Relaxed structures: MnCuB8

Hydrostatic pressure was applied to MnCuB8. The atoms and the lattice relaxed at each pressure.

MnCuB8 (C2/m), at 1.5 GPa, spin-polarized, relaxed in PBEsol (VASP):
{"group": "C2/m", "cell": {"a": 7.084, "b": 2.979, "c": 7.284, "beta": 95.18}, "sites": [["B", "4i", 0.054, 0.5, 0.216], ["B", "4i", 0.0845, 0, 0.7402], ["B", "4i", 0.2215, 0.5, 0.0637], ["B", "4i", 0.2271, 0, 0.5644], ["Cu", "2d", 0, 0.5, 0.5], ["Mn", "2a", 0, 0, 0]]}

MnCuB8 (C2/m), at 3 GPa, spin-polarized, relaxed in PBEsol (VASP):
{"group": "C2/m", "cell": {"a": 7.07, "b": 2.972, "c": 7.269, "beta": 95.31}, "sites": [["B", "4i", 0.0545, 0.5, 0.2164], ["B", "4i", 0.0844, 0, 0.7401], ["B", "4i", 0.2215, 0.5, 0.0636], ["B", "4i", 0.2272, 0, 0.5646], ["Cu", "2d", 0, 0.5, 0.5], ["Mn", "2a", 0, 0, 0]]}

MnCuB8 (C2/m), at 6 GPa, spin-polarized, relaxed in PBEsol (VASP):
{"group": "C2/m", "cell": {"a": 7.041, "b": 2.959, "c": 7.243, "beta": 95.53}, "sites": [["B", "4i", 0.0556, 0.5, 0.2171], ["B", "4i", 0.0842, 0, 0.74], ["B", "4i", 0.2215, 0.5, 0.0635], ["B", "4i", 0.2275, 0, 0.5649], ["Cu", "2d", 0, 0.5, 0.5], ["Mn", "2a", 0, 0, 0]]}
